Relaxed structures from a DFT study of C on N's site in Ta3N5 (Cmcm)

They can include metastable forms and reference structures, such as a clean host or a free molecule. Learned potentials proposed many of the starting structures, and made any amorphous part.

A periodic cell (CN99Ta60, charge +5), relaxed in r2SCAN:
160
Lattice="5.8084 -5.1308 10.2984 5.8084 -5.1308 -10.2984 13.553 5.1308 0" pbc="T T T"
Ta 15.449 -1.341 -9.704
N 13.544 -1.983 -9.548
N 5.821 -4.643 -9.079
Ta 9.684 -3.115 -7.723
Ta 13.545 -3.098 -7.723
N 11.627 -2.416 -7.723
N 15.468 -2.336 -7.726
N 13.567 -4.651 -6.382
N 5.832 -4.64 -6.368
N 9.684 -4.642 -6.371
N 15.485 0.495 -6.366
N 9.691 -1.976 -5.906
N 13.545 -1.985 -5.899
N 21.311 -1.983 -5.895
N 17.424 -1.943 -5.871
Ta 9.696 -6.483 -5.759
Ta 7.75 -1.402 -5.76
Ta 11.612 -1.386 -5.761
Ta 15.454 -1.338 -5.745
Ta 19.4 -1.338 -5.745
Ta 9.687 -3.762 -4.529
Ta 13.561 -3.759 -4.542
Ta 5.821 -3.747 -4.52
Ta 15.493 1.389 -4.523
Ta 17.43 -3.657 -4.411
N 3.883 -3.156 -4.371
N 19.369 -3.155 -4.396
N 7.763 -3.145 -4.374
N 11.626 -3.143 -4.373
N 15.48 -3.148 -4.392
N 13.543 1.985 -4.373
N 9.698 -5.611 -3.924
N 13.6 -5.625 -3.946
N 7.735 -0.48 -3.896
N 11.589 -0.466 -3.901
N 15.456 -0.467 -3.905
N 19.39 -0.47 -3.915
N 11.643 -7.832 -2.591
Ta 9.708 -7.153 -2.591
Ta 13.58 -7.157 -2.587
N 5.839 -2.701 -2.558
N 9.707 -2.705 -2.558
N 13.541 -2.696 -2.568
N 17.416 -2.72 -2.608
N 21.306 -2.693 -2.585
Ta 3.906 -2.019 -2.558
Ta 7.776 -2.024 -2.561
Ta 11.613 -1.993 -2.609
Ta 15.443 -2 -2.571
Ta 19.403 -1.999 -2.572
N 15.504 2.444 -2.566
Ta 13.609 3.137 -2.581
N 11.608 2.42 -2.543
N 13.543 -5.611 -1.253
N 9.723 -5.612 -1.244
N 17.394 -5.6 -1.244
N 21.256 -5.598 -1.244
N 3.893 -0.479 -1.224
N 7.795 -0.495 -1.199
N 15.461 -0.49 -1.204
N 19.404 -0.473 -1.234
N 11.621 -0.422 -1.156
N 9.689 -8.287 -0.778
N 13.569 -8.275 -0.773
N 3.89 -3.164 -0.757
N 19.35 -3.146 -0.774
Ta 11.621 1.502 -0.771
N 9.666 1.979 -0.76
N 13.567 1.972 -0.757
N 7.789 -3.155 -0.722
N 15.474 -3.151 -0.742
N 11.632 -3.083 -0.712
Ta 11.627 -8.877 -0.629
Ta 5.829 -3.755 -0.623
Ta 9.699 -3.803 -0.622
Ta 13.563 -3.803 -0.625
Ta 17.424 -3.756 -0.603
Ta 21.299 -3.742 -0.629
Ta 7.748 1.371 -0.605
Ta 15.507 1.387 -0.608
Ta 11.627 -1.401 0.527
Ta 9.694 -6.53 0.611
Ta 13.558 -6.532 0.614
Ta 17.419 -6.513 0.613
Ta 3.891 -1.351 0.61
Ta 7.748 -1.359 0.606
Ta 15.503 -1.353 0.599
Ta 19.372 -1.367 0.601
Ta 13.598 3.79 0.594
N 21.306 -1.975 0.748
N 11.616 3.158 0.707
N 15.504 3.151 0.744
N 11.629 -7.116 0.753
N 15.498 -7.106 0.759
N 17.422 -1.956 0.77
N 5.829 -1.945 0.775
N 9.764 -1.969 0.969
N 13.495 -1.966 0.965
N 5.757 -4.652 1.211
N 9.683 -4.676 1.204
N 13.576 -4.672 1.199
N 17.494 -4.654 1.208
N 21.304 -4.639 1.217
N 3.874 0.489 1.224
N 7.754 0.48 1.234
N 15.485 0.48 1.233
N 11.619 0.497 1.47
Ta 11.631 -8.248 2.575
N 9.697 -7.554 2.574
N 13.564 -7.551 2.575
Ta 5.691 -3.172 2.574
Ta 9.392 -3.209 2.576
Ta 13.859 -3.205 2.575
Ta 17.559 -3.164 2.572
Ta 21.329 -3.111 2.574
N 7.637 -2.578 2.575
N 15.614 -2.575 2.575
N 3.836 -2.415 2.574
N 19.406 -2.404 2.575
C 11.624 -0.199 2.625
Ta 15.476 2.034 2.574
Ta 11.611 2.315 2.571
N 13.57 2.788 2.572
N 11.617 0.542 3.766
N 5.755 -4.652 3.936
N 9.684 -4.678 3.944
N 13.579 -4.675 3.949
N 17.493 -4.656 3.94
N 15.482 0.479 3.913
N 9.758 -1.974 4.192
N 13.499 -1.972 4.193
N 11.629 -7.115 4.397
N 17.421 -1.957 4.379
N 21.306 -1.974 4.401
N 5.826 -1.946 4.375
Ta 9.694 -6.53 4.54
Ta 7.745 -1.359 4.546
Ta 19.371 -1.366 4.545
Ta 11.626 -1.399 4.616
Ta 15.501 -1.352 4.55
Ta 17.426 -3.755 5.742
Ta 5.827 -3.753 5.771
Ta 9.699 -3.8 5.769
Ta 13.562 -3.802 5.771
Ta 15.502 1.39 5.757
N 3.887 -3.166 5.906
N 7.786 -3.154 5.873
N 15.476 -3.153 5.895
N 11.631 -3.085 5.86
N 11.619 -0.432 6.325
N 9.725 -5.611 6.393
N 15.452 -0.489 6.353
N 19.409 -0.471 6.381
N 9.703 -2.708 7.708
N 13.536 -2.695 7.716
Ta 15.428 -1.997 7.718
Ta 11.607 -1.995 7.756
N 19.395 -0.469 9.064
N 11.624 -3.146 9.526
Ta 9.686 -3.761 9.68

A periodic cell (CN99Ta60, charge +4, atomic moments summing to 0.5 μB), relaxed in r2SCAN:
160
Lattice="5.8084 -5.1308 10.2984 5.8084 -5.1308 -10.2984 13.553 5.1308 0" pbc="T T T"
Ta 15.448 -1.343 -9.709
N 13.541 -1.975 -9.551
N 5.819 -4.642 -9.08
Ta 9.678 -3.116 -7.725
Ta 13.535 -3.091 -7.724
N 11.617 -2.416 -7.724
N 15.465 -2.344 -7.727
N 5.827 -4.64 -6.37
N 9.685 -4.643 -6.372
N 13.557 -4.644 -6.382
N 15.482 0.492 -6.369
N 9.686 -1.978 -5.906
N 13.542 -1.977 -5.899
N 21.309 -1.975 -5.899
N 17.423 -1.946 -5.874
Ta 9.694 -6.489 -5.763
Ta 7.747 -1.396 -5.759
Ta 11.608 -1.381 -5.757
Ta 15.451 -1.341 -5.742
Ta 19.398 -1.341 -5.744
Ta 9.686 -3.762 -4.529
Ta 13.551 -3.759 -4.539
Ta 5.819 -3.747 -4.52
Ta 15.488 1.386 -4.526
Ta 17.427 -3.675 -4.41
N 3.878 -3.16 -4.375
N 15.477 -3.152 -4.392
N 19.368 -3.157 -4.398
N 7.759 -3.149 -4.374
N 11.62 -3.145 -4.369
N 13.541 1.979 -4.376
N 9.693 -5.614 -3.925
N 13.58 -5.62 -3.945
N 7.734 -0.479 -3.901
N 11.596 -0.467 -3.902
N 15.459 -0.469 -3.906
N 19.387 -0.472 -3.913
N 11.635 -7.834 -2.59
Ta 9.703 -7.152 -2.589
Ta 13.572 -7.153 -2.592
N 5.83 -2.702 -2.561
N 9.7 -2.7 -2.558
N 13.541 -2.691 -2.565
N 17.416 -2.726 -2.609
N 21.303 -2.693 -2.582
Ta 3.899 -2.019 -2.562
Ta 7.766 -2.021 -2.559
Ta 11.611 -1.989 -2.591
Ta 15.446 -2.002 -2.567
Ta 19.399 -2.004 -2.57
N 15.498 2.442 -2.571
Ta 13.6 3.13 -2.584
N 11.608 2.41 -2.545
N 13.542 -5.611 -1.25
N 9.714 -5.614 -1.241
N 17.403 -5.6 -1.247
N 21.262 -5.601 -1.246
N 3.888 -0.482 -1.226
N 7.775 -0.49 -1.205
N 15.474 -0.487 -1.21
N 19.387 -0.479 -1.231
N 11.616 -0.448 -1.138
N 9.685 -8.291 -0.776
N 13.565 -8.279 -0.776
N 3.886 -3.166 -0.76
N 19.349 -3.152 -0.774
Ta 11.618 1.475 -0.765
N 9.664 1.977 -0.761
N 13.565 1.972 -0.757
N 7.775 -3.159 -0.732
N 15.476 -3.154 -0.75
N 11.626 -3.091 -0.713
Ta 11.625 -8.878 -0.632
Ta 5.824 -3.76 -0.619
Ta 9.69 -3.795 -0.623
Ta 13.558 -3.795 -0.624
Ta 17.421 -3.759 -0.599
Ta 21.295 -3.746 -0.628
Ta 7.739 1.371 -0.612
Ta 15.505 1.381 -0.612
Ta 9.687 -6.527 0.611
Ta 13.555 -6.527 0.609
Ta 17.416 -6.51 0.606
Ta 3.889 -1.357 0.612
Ta 7.748 -1.363 0.616
Ta 11.622 -1.428 0.581
Ta 15.495 -1.358 0.612
Ta 19.366 -1.368 0.608
Ta 13.595 3.788 0.592
N 21.3 -1.979 0.749
N 11.615 3.162 0.71
N 15.502 3.158 0.746
N 11.624 -7.114 0.751
N 15.494 -7.108 0.755
N 5.821 -1.958 0.771
N 17.422 -1.966 0.768
N 9.726 -1.966 0.911
N 13.523 -1.966 0.906
N 5.778 -4.654 1.217
N 9.676 -4.676 1.206
N 13.574 -4.672 1.203
N 17.462 -4.655 1.213
N 21.297 -4.642 1.217
N 3.875 0.488 1.222
N 7.746 0.487 1.232
N 15.483 0.485 1.231
N 11.618 0.505 1.449
Ta 11.625 -8.245 2.574
N 9.689 -7.559 2.573
N 13.558 -7.552 2.574
Ta 5.734 -3.151 2.573
Ta 9.477 -3.192 2.575
Ta 13.768 -3.189 2.574
Ta 17.509 -3.143 2.571
Ta 21.315 -3.112 2.573
N 7.681 -2.532 2.574
N 15.564 -2.525 2.574
N 3.851 -2.423 2.573
N 19.388 -2.417 2.573
C 11.62 -0.182 2.608
Ta 15.487 2.038 2.573
Ta 11.611 2.318 2.57
N 13.571 2.783 2.572
N 11.613 0.537 3.759
N 5.777 -4.654 3.929
N 9.677 -4.677 3.941
N 13.575 -4.673 3.944
N 17.463 -4.656 3.933
N 15.481 0.484 3.914
N 9.722 -1.968 4.244
N 13.524 -1.967 4.245
N 11.624 -7.114 4.396
N 5.818 -1.959 4.376
N 17.422 -1.966 4.378
N 21.3 -1.978 4.397
Ta 9.686 -6.527 4.538
Ta 7.746 -1.363 4.534
Ta 15.493 -1.357 4.535
Ta 19.365 -1.368 4.538
Ta 11.621 -1.424 4.558
Ta 17.421 -3.759 5.737
Ta 5.823 -3.758 5.764
Ta 9.691 -3.792 5.769
Ta 13.557 -3.794 5.768
Ta 15.502 1.383 5.758
N 3.885 -3.167 5.907
N 7.773 -3.158 5.88
N 15.478 -3.155 5.898
N 11.625 -3.095 5.86
N 11.615 -0.453 6.3
N 9.714 -5.613 6.388
N 15.467 -0.486 6.356
N 19.39 -0.478 6.377
N 9.698 -2.701 7.706
N 13.538 -2.691 7.711
Ta 11.608 -1.991 7.735
Ta 15.436 -2.001 7.711
N 19.391 -0.471 9.06
N 11.618 -3.147 9.519
Ta 9.685 -3.761 9.676

A periodic cell (CN49Ta30, charge +5), relaxed in HSE06:
80
Lattice="0 -10.2616 0 0 0 10.2984 -9.6807 -5.1308 0" pbc="T T T"
Ta -9.68 -6.568 0.527
Ta -7.699 -11.672 0.573
Ta -3.861 -11.664 0.578
Ta -5.817 -6.532 0.577
Ta -1.978 -6.537 0.579
N -0.002 -7.192 0.695
N -3.898 -7.135 0.748
N -5.783 -12.269 0.752
N -7.823 -7.158 0.956
N -1.86 -2.021 0.958
N -7.721 -9.841 1.182
N -3.819 -9.822 1.201
N -5.872 -4.694 1.201
N -1.95 -4.706 1.183
N -0.007 -9.825 1.487
N -7.75 -12.633 2.567
Ta -7.441 -8.385 2.568
Ta -3.777 -8.334 2.571
Ta -0.004 -8.017 2.561
N -5.697 -7.739 2.566
N -1.937 -7.487 2.566
Ta -5.909 -3.204 2.568
Ta -2.234 -3.248 2.568
N -3.982 -2.617 2.567
C 0 -0.25 2.637
N -0.008 -9.773 3.772
N -3.806 -9.824 3.937
N -5.863 -4.696 3.936
N -7.716 -9.835 3.956
N -1.937 -4.7 3.953
N -7.818 -7.164 4.193
N -1.867 -2.029 4.196
N -5.786 -12.272 4.383
N -0.003 -7.154 4.424
N -3.898 -7.14 4.385
Ta -7.707 -11.663 4.562
Ta -3.867 -11.666 4.566
Ta -5.818 -6.534 4.564
Ta -1.974 -6.526 4.559
Ta -0.002 -1.437 4.618
Ta -7.751 -8.944 5.767
Ta -3.895 -8.912 5.754
Ta -0.001 -8.822 5.849
Ta -5.784 -3.785 5.756
Ta -1.932 -3.81 5.767
N -7.728 -13.433 5.921
N -5.844 -8.308 5.899
N -1.948 -8.303 5.924
N -9.68 -8.227 5.888
N -3.836 -3.173 5.893
N -9.68 -5.587 6.326
N -7.743 -10.763 6.385
N -3.855 -10.777 6.353
N -5.835 -5.649 6.352
N -1.956 -5.63 6.385
N -9.679 -13.041 7.71
N -5.764 -12.98 7.718
Ta -7.637 -12.291 7.714
N -7.78 -7.849 7.719
N -3.912 -7.85 7.717
Ta -5.852 -7.168 7.719
Ta -2.032 -7.161 7.715
Ta -9.671 -7.128 7.717
N -1.9 -2.716 7.72
Ta -3.813 -2.031 7.721
N -7.741 -10.762 9.048
N -1.943 -5.629 9.048
N -3.847 -10.779 9.084
N -5.822 -5.651 9.082
N -9.677 -5.579 9.144
N -7.721 -13.434 9.512
Ta -0.002 -8.789 9.514
N -5.847 -8.307 9.543
N -1.957 -8.305 9.511
N -3.834 -3.172 9.549
N 0 -3.092 9.559
Ta -7.754 -8.944 9.668
Ta -3.9 -8.912 9.678
Ta -5.784 -3.786 9.674
Ta -1.931 -3.814 9.666

A periodic cell (CN49Ta30, charge +4, net moment 1 μB), relaxed in HSE06:
80
Lattice="0 -10.2616 0 0 0 10.2984 -9.6807 -5.1308 0" pbc="T T T"
Ta -7.702 -11.671 0.578
Ta -3.858 -11.665 0.591
Ta -9.679 -6.599 0.575
Ta -5.822 -6.529 0.592
Ta -1.977 -6.537 0.582
N -0.002 -7.183 0.703
N -3.893 -7.145 0.748
N -5.789 -12.273 0.754
N -7.787 -7.151 0.896
N -1.892 -2.015 0.9
N -7.727 -9.837 1.188
N -3.834 -9.819 1.208
N -5.848 -4.689 1.209
N -1.955 -4.704 1.188
N 0 -9.817 1.462
N -7.743 -12.643 2.569
Ta -7.531 -8.362 2.569
Ta -3.819 -8.309 2.571
Ta -0.006 -8.011 2.563
N -5.742 -7.697 2.567
N -1.945 -7.5 2.567
Ta -5.869 -3.174 2.57
Ta -2.147 -3.225 2.569
N -3.937 -2.579 2.569
C 0.001 -0.231 2.615
N -0.005 -9.782 3.759
N -3.828 -9.82 3.931
N -5.84 -4.691 3.931
N -7.726 -9.833 3.952
N -1.945 -4.7 3.952
N -7.784 -7.152 4.246
N -1.898 -2.018 4.248
N -5.792 -12.275 4.383
N -0.004 -7.157 4.423
N -3.892 -7.148 4.387
Ta -7.709 -11.665 4.561
Ta -3.862 -11.666 4.55
Ta -5.822 -6.533 4.55
Ta -1.972 -6.53 4.559
Ta -0.001 -1.466 4.56
Ta -7.75 -8.938 5.765
Ta -3.896 -8.916 5.752
Ta -5.784 -3.787 5.753
Ta -1.933 -3.804 5.766
N -7.732 -13.438 5.921
Ta -0.001 -8.842 5.861
N -5.836 -8.314 5.907
N -1.944 -8.309 5.921
N -9.679 -8.24 5.885
N -3.844 -3.178 5.901
N -9.676 -5.608 6.299
N -7.742 -10.765 6.384
N -3.854 -10.778 6.351
N -5.831 -5.647 6.351
N -1.949 -5.632 6.384
N -9.68 -13.064 7.715
N -5.772 -12.972 7.72
Ta -7.644 -12.294 7.717
N -7.777 -7.845 7.72
N -3.903 -7.843 7.718
Ta -5.845 -7.166 7.718
Ta -2.022 -7.164 7.718
Ta -9.671 -7.123 7.715
N -1.902 -2.712 7.72
Ta -3.819 -2.028 7.72
N -7.743 -10.765 9.052
N -3.852 -10.779 9.085
N -5.822 -5.649 9.084
N -1.942 -5.632 9.051
N 0.001 -0.471 9.159
N -7.727 -13.44 9.517
Ta -0.002 -8.821 9.529
N -5.838 -8.313 9.534
N -1.95 -8.309 9.516
N -3.842 -3.178 9.541
N 0 -3.104 9.559
Ta -7.751 -8.938 9.672
Ta -3.899 -8.916 9.684
Ta -5.784 -3.79 9.68
Ta -1.935 -3.807 9.67

A periodic cell (CN49Ta30, charge +3), relaxed in HSE06:
80
Lattice="0 -10.2616 0 0 0 10.2984 -9.6807 -5.1308 0" pbc="T T T"
Ta -0.042 -1.311 0.512
Ta -7.684 -11.636 0.599
Ta -3.877 -11.633 0.612
Ta -1.923 -6.653 0.567
Ta -5.865 -6.517 0.667
N -9.641 -12.281 0.757
N -5.779 -12.273 0.77
N -3.898 -7.041 0.795
N -1.926 -2.129 0.804
N -7.878 -7.112 0.861
N -7.433 -9.817 1.131
N -3.839 -9.772 1.218
N -0.075 -9.782 1.232
N -5.864 -4.659 1.23
N -1.019 -4.67 1.538
C -0.041 -4.099 1.972
N -7.77 -12.68 2.588
Ta -7.833 -8.307 2.6
Ta -3.923 -8.239 2.575
Ta -0.023 -8.239 2.577
N -5.832 -7.612 2.567
N -1.943 -7.489 2.584
Ta -5.888 -3.133 2.584
N -3.939 -2.456 2.61
Ta -2.113 -3.046 2.752
N -7.841 -9.779 3.947
N -3.888 -9.752 3.948
N -5.834 -4.634 3.943
N -0.017 -9.741 3.957
N -2.137 -4.614 3.963
N -7.81 -7.079 4.296
N -1.891 -1.889 4.291
N -5.83 -12.207 4.389
N -3.907 -7.093 4.376
N -0.033 -7.087 4.398
Ta -7.774 -11.637 4.545
Ta -5.849 -6.496 4.51
Ta -1.987 -6.515 4.526
Ta -3.948 -11.576 4.566
Ta -9.658 -6.407 4.643
Ta -7.759 -8.891 5.769
Ta -3.906 -8.842 5.771
Ta -0.013 -8.799 5.777
Ta -5.811 -3.746 5.767
Ta -1.953 -3.749 5.785
N -7.754 -13.382 5.913
N -5.831 -8.256 5.892
N -1.962 -8.19 5.932
N -3.866 -3.101 5.915
N -0.021 -3.116 5.947
N -7.735 -10.718 6.371
N -3.906 -10.701 6.38
N -5.817 -5.593 6.356
N -1.916 -5.559 6.407
N -9.655 -5.548 6.396
N -5.815 -12.928 7.717
Ta -7.743 -12.25 7.723
Ta -3.938 -12.226 7.717
N -7.713 -7.79 7.7
N -3.862 -7.792 7.746
N -0.032 -7.799 7.748
Ta -9.583 -7.123 7.706
Ta -5.791 -7.093 7.725
Ta -1.947 -7.065 7.716
N -1.947 -2.668 7.73
N -7.793 -10.745 9.05
N -3.884 -10.719 9.097
N -5.832 -5.618 9.105
N -0.004 -0.442 9.075
N -1.98 -5.51 9.25
N -7.727 -13.415 9.517
N -9.643 -8.257 9.463
N -5.814 -8.256 9.548
Ta -1.918 -3.583 9.468
N -3.879 -3.129 9.53
N -1.944 -8.185 9.597
Ta -9.641 -13.956 9.694
Ta -7.719 -8.922 9.681
Ta -3.922 -8.873 9.7
Ta -5.802 -3.774 9.695

A periodic cell (CN49Ta30, charge +2, net moment 1 μB), relaxed in HSE06:
80
Lattice="0 -10.2616 0 0 0 10.2984 -9.6807 -5.1308 0" pbc="T T T"
Ta -9.419 -6.369 0.47
Ta -7.822 -11.579 0.594
Ta -5.737 -6.466 0.601
Ta -1.954 -6.531 0.647
N -5.869 -12.133 0.739
Ta -4.069 -11.663 0.672
N -7.632 -7.08 0.737
N -0.029 -7.085 0.747
N -3.866 -7.133 0.777
N -9.492 -14.833 1.159
N -3.886 -9.79 1.23
N -7.817 -9.736 1.185
N -5.81 -4.608 1.188
N -1.987 -4.619 1.154
N -1.253 -1.873 1.568
C -0.221 -2.447 2.327
N -7.761 -12.674 2.546
Ta -7.78 -8.209 2.534
N -3.928 -2.462 2.489
Ta -3.903 -8.283 2.586
Ta -0.009 -8.267 2.568
N -5.821 -7.58 2.574
N -1.945 -7.575 2.572
Ta -5.881 -3.157 2.599
Ta -2.143 -3.35 2.69
N -7.763 -9.776 3.908
N -3.877 -9.803 3.945
N -0.05 -9.798 3.904
N -5.822 -4.663 3.921
N -1.934 -4.739 4.018
N -7.831 -7.104 4.315
N -9.672 -12.268 4.393
N -5.809 -12.253 4.374
N -3.901 -7.129 4.389
N -1.985 -2.034 4.413
Ta -7.741 -11.624 4.514
Ta -5.85 -6.538 4.513
Ta -3.885 -11.637 4.576
Ta -1.949 -6.598 4.574
Ta -0.081 -1.366 4.585
Ta -9.652 -14.006 5.738
Ta -7.773 -8.896 5.726
Ta -3.903 -8.889 5.767
Ta -5.794 -3.778 5.76
Ta -1.957 -3.796 5.822
N -7.72 -13.418 5.926
N -5.838 -8.277 5.89
N -1.934 -8.314 5.905
N -3.876 -3.175 5.946
N -0.019 -3.162 5.934
N -7.735 -10.736 6.343
N -5.841 -5.626 6.346
N -0.021 -0.48 6.344
N -3.892 -10.75 6.381
N -1.969 -5.656 6.399
N -9.662 -12.955 7.704
Ta -7.714 -12.266 7.703
N -3.879 -7.855 7.703
N -7.749 -7.804 7.724
Ta -1.944 -7.189 7.692
Ta -9.666 -7.137 7.71
Ta -5.798 -7.145 7.704
N -1.936 -2.724 7.732
N -5.768 -12.951 7.755
Ta -3.841 -12.247 7.752
N -7.77 -10.715 9.048
N -9.667 -5.533 8.986
N -3.821 -10.753 9.104
N -5.732 -5.588 9.057
N -1.928 -5.646 9.05
N -7.713 -13.371 9.529
N -5.796 -8.281 9.519
N -1.942 -8.248 9.544
Ta -9.667 -13.936 9.628
Ta -7.732 -8.877 9.637
Ta -1.902 -3.864 9.576
Ta -5.793 -3.746 9.636
N -0.025 -3.084 9.556
Ta -3.872 -8.911 9.696
N -3.787 -3.088 9.668

A periodic cell (CN49Ta30, charge +1), relaxed in HSE06:
80
Lattice="0 -10.2616 0 0 0 10.2984 -9.6807 -5.1308 0" pbc="T T T"
Ta -9.48 -6.406 0.495
Ta -7.805 -11.57 0.597
Ta -5.753 -6.481 0.625
Ta -1.951 -6.544 0.636
N -5.843 -12.137 0.741
Ta -4.031 -11.67 0.687
N -0.021 -7.08 0.743
N -7.656 -7.067 0.754
N -3.866 -7.133 0.768
N -9.463 -14.831 1.153
N -3.915 -9.787 1.229
N -7.802 -9.745 1.182
N -5.808 -4.612 1.192
N -2.011 -4.644 1.152
N -1.34 -1.809 1.576
C -0.214 -2.459 2.327
N -7.756 -12.666 2.544
Ta -7.915 -8.172 2.546
N -3.932 -2.474 2.5
Ta -3.923 -8.272 2.579
Ta -0.002 -8.267 2.553
N -5.815 -7.553 2.574
N -1.94 -7.576 2.566
Ta -5.879 -3.154 2.595
Ta -2.125 -3.347 2.653
N -7.817 -9.768 3.911
N -3.881 -9.801 3.944
N -0.053 -9.794 3.902
N -5.821 -4.66 3.923
N -1.902 -4.732 4.008
N -7.812 -7.098 4.34
N -9.668 -12.266 4.386
N -5.809 -12.245 4.371
N -3.89 -7.133 4.392
N -1.984 -2.039 4.417
Ta -7.746 -11.611 4.515
Ta -5.841 -6.545 4.499
Ta -0.077 -1.373 4.548
Ta -3.881 -11.636 4.575
Ta -1.938 -6.591 4.563
Ta -9.648 -14.017 5.737
Ta -7.773 -8.895 5.725
Ta -3.898 -8.893 5.765
Ta -5.793 -3.784 5.757
Ta -1.952 -3.792 5.811
N -7.718 -13.418 5.923
N -5.832 -8.278 5.889
N -1.929 -8.316 5.905
N -3.874 -3.173 5.941
N -0.017 -3.159 5.932
N -7.72 -10.735 6.345
N -9.671 -5.61 6.343
N -3.887 -10.753 6.385
N -1.976 -5.658 6.391
N -5.822 -5.625 6.351
N -9.658 -12.95 7.703
Ta -7.708 -12.271 7.707
N -3.878 -7.855 7.705
N -7.746 -7.793 7.722
Ta -1.935 -7.188 7.69
Ta -9.663 -7.132 7.705
Ta -5.797 -7.14 7.706
N -1.935 -2.729 7.729
N -5.762 -12.95 7.753
Ta -3.837 -12.252 7.76
N -7.748 -10.717 9.044
N -1.907 -5.641 9.044
N -0.042 -0.413 8.999
N -3.8 -10.755 9.111
N -5.742 -5.591 9.064
N -7.707 -13.381 9.523
N -5.797 -8.277 9.526
N -1.939 -8.255 9.541
N -0.014 -3.103 9.547
Ta -9.66 -13.952 9.639
Ta -1.891 -3.857 9.591
Ta -5.787 -3.753 9.642
Ta -7.728 -8.882 9.656
Ta -3.871 -8.91 9.697
N -3.787 -3.098 9.661

A periodic cell (CN49Ta30, net moment 1 μB), relaxed in HSE06:
80
Lattice="0 -10.2616 0 0 0 10.2984 -9.6807 -5.1308 0" pbc="T T T"
Ta -7.738 -11.631 0.608
Ta -3.875 -11.626 0.614
Ta -9.678 -6.519 0.608
Ta -5.799 -6.495 0.612
Ta -1.935 -6.498 0.607
N -7.733 -7.104 0.74
N -1.949 -1.974 0.739
N -5.815 -12.242 0.755
N -3.866 -7.111 0.755
N -0.002 -7.118 0.759
N -7.707 -9.784 1.209
N -3.879 -9.774 1.216
N -0.002 -9.787 1.212
N -1.974 -4.653 1.21
N -5.808 -4.644 1.215
N -7.752 -12.704 2.57
Ta -7.707 -8.262 2.568
Ta -0.011 -8.262 2.575
Ta -3.868 -8.246 2.571
N -1.936 -7.573 2.572
N -5.792 -7.532 2.568
Ta -5.833 -3.115 2.571
Ta -1.989 -3.133 2.569
C -0.004 -2.462 2.566
N -3.895 -2.4 2.568
N -7.737 -9.783 3.931
N -3.867 -9.776 3.932
N 0 -9.782 3.942
N -1.938 -4.651 3.933
N -5.81 -4.647 3.931
N -5.814 -12.24 4.382
N -7.737 -7.119 4.406
N -3.871 -7.108 4.382
N -0.002 -7.106 4.379
N -1.949 -1.983 4.405
Ta -7.748 -11.634 4.539
Ta -3.875 -11.631 4.532
Ta -5.807 -6.501 4.535
Ta -1.933 -6.502 4.538
Ta -0.002 -1.386 4.534
Ta -9.679 -14.025 5.768
Ta -7.739 -8.883 5.765
Ta -3.869 -8.889 5.763
Ta -5.811 -3.758 5.761
Ta -1.941 -3.752 5.769
N -7.743 -13.412 5.916
N -9.677 -8.279 5.921
N -5.799 -8.284 5.919
N -1.93 -8.278 5.915
N -3.875 -3.152 5.918
N -7.746 -10.741 6.363
N -3.877 -10.739 6.365
N -5.805 -5.608 6.365
N -1.937 -5.608 6.364
N 0 -0.476 6.389
N -9.676 -12.954 7.726
N -5.808 -12.95 7.722
Ta -7.735 -12.271 7.724
Ta -3.867 -12.272 7.723
N -7.736 -7.829 7.722
N -3.864 -7.818 7.722
Ta -9.667 -7.148 7.72
Ta -5.789 -7.141 7.723
Ta -1.921 -7.142 7.724
N -1.936 -2.698 7.722
N -7.749 -10.741 9.075
N -3.872 -10.739 9.075
N -9.676 -5.619 9.084
N -5.799 -5.607 9.075
N -1.924 -5.611 9.076
N -7.744 -13.412 9.53
N -9.678 -8.29 9.527
N -5.801 -8.281 9.526
N -1.933 -8.284 9.528
N -3.875 -3.15 9.526
Ta -7.741 -8.885 9.674
Ta -3.873 -8.888 9.679
Ta -0.002 -8.876 9.693
Ta -5.811 -3.755 9.677
Ta -1.943 -3.753 9.674

A periodic cell (CN49Ta30, charge -1), relaxed in HSE06:
80
Lattice="0 -10.2616 0 0 0 10.2984 -9.6807 -5.1308 0" pbc="T T T"
Ta -7.746 -11.628 0.609
Ta -3.874 -11.634 0.62
Ta -5.797 -6.503 0.62
Ta -1.926 -6.499 0.61
N -7.721 -7.112 0.735
Ta -9.678 -6.538 0.664
N -1.96 -1.98 0.732
N -5.818 -12.243 0.753
N -3.863 -7.113 0.751
N 0 -7.1 0.764
N -7.737 -9.783 1.212
N -3.881 -9.777 1.217
N -0.003 -9.78 1.216
N -1.956 -4.651 1.21
N -5.806 -4.646 1.217
N -7.747 -12.699 2.572
Ta -0.009 -8.254 2.571
Ta -7.757 -8.245 2.57
Ta -3.876 -8.241 2.57
N -1.937 -7.566 2.57
N -5.788 -7.522 2.571
Ta -5.824 -3.11 2.571
Ta -1.946 -3.114 2.573
N -3.897 -2.387 2.572
C -0.005 -2.428 2.572
N -9.678 -14.91 3.93
N -7.728 -9.783 3.937
N -3.875 -9.777 3.928
N -1.954 -4.652 3.936
N -5.8 -4.646 3.929
N -5.82 -12.244 4.389
N -7.722 -7.111 4.407
N -3.864 -7.115 4.39
N -0.002 -7.101 4.377
N -1.963 -1.982 4.411
Ta -7.748 -11.629 4.538
Ta -3.878 -11.631 4.528
Ta -9.679 -6.537 4.484
Ta -5.8 -6.502 4.528
Ta -1.929 -6.498 4.537
Ta -7.742 -8.884 5.761
Ta -3.867 -8.889 5.763
Ta 0 -8.914 5.757
Ta -5.813 -3.759 5.763
Ta -1.938 -3.752 5.765
N -7.745 -13.42 5.917
N -9.677 -8.288 5.909
N -5.797 -8.284 5.921
N -1.929 -8.29 5.917
N -3.878 -3.154 5.922
N -7.746 -10.741 6.367
N -3.883 -10.739 6.366
N -5.8 -5.608 6.366
N -1.932 -5.611 6.366
N -0.001 -0.481 6.372
N -5.811 -12.955 7.723
N -9.677 -12.946 7.723
Ta -7.742 -12.276 7.723
Ta -3.866 -12.273 7.724
N -7.739 -7.819 7.724
N -3.863 -7.822 7.722
Ta -9.668 -7.127 7.723
Ta -5.789 -7.142 7.723
Ta -1.912 -7.145 7.723
N -1.935 -2.69 7.721
N -7.739 -10.742 9.075
N -3.876 -10.739 9.076
N -9.676 -5.613 9.071
N -5.794 -5.608 9.076
N -1.927 -5.611 9.074
N -7.747 -13.421 9.528
N -5.799 -8.286 9.525
N -1.93 -8.289 9.529
N -3.878 -3.155 9.523
N 0.001 -3.159 9.537
Ta -7.747 -8.883 9.679
Ta -3.871 -8.889 9.677
Ta -0.002 -8.916 9.685
Ta -5.817 -3.757 9.677
Ta -1.942 -3.754 9.68
